Relaxed structures: ErSeI

In ErSeI, every I atom was replaced by Cl or Br. Each began in the structure of ErSeI, and the atoms and the lattice relaxed within its symmetry.

ErSeI (Pmmn), spin-polarized, not the ground state, relaxed in r2SCAN+D3(BJ):
{"group": "Pmmn", "origin": 2, "cell": {"a": 4.202, "b": 5.577, "c": 8.846}, "sites": [["Er", "2a", 0.25, 0.25, 0.875], ["I", "2b", 0.25, 0.75, 0.3679], ["Se", "2b", 0.25, 0.75, 0.9095]]}

ErSeBr (Pmmn), spin-polarized, not the ground state, relaxed in r2SCAN+D3(BJ):
{"group": "Pmmn", "origin": 2, "cell": {"a": 4.079, "b": 5.585, "c": 7.922}, "sites": [["Br", "2b", 0.25, 0.75, 0.3824], ["Er", "2a", 0.25, 0.25, 0.8563], ["Se", "2b", 0.25, 0.75, 0.8949]]}

ErSeBr (Pmmn), held on the lattice of ErSeI, spin-polarized, relaxed in rVV10 (doubtful):
{"group": "Pmmn", "origin": 2, "cell": {"a": 4.223, "b": 5.671, "c": 8.67}, "sites": [["Br", "2b", 0.25, 0.75, 0.3588], ["Er", "2a", 0.25, 0.25, 0.8604], ["Se", "2b", 0.25, 0.75, 0.908]]}

ErSeBr (Pmmn), held on the lattice of ErSeI, spin-polarized, relaxed in r2SCAN+D3(BJ):
{"group": "Pmmn", "origin": 2, "cell": {"a": 4.202, "b": 5.577, "c": 8.846}, "sites": [["Br", "2b", 0.25, 0.75, 0.3424], ["Er", "2a", 0.25, 0.25, 0.8696], ["Se", "2b", 0.25, 0.75, 0.9091]]}
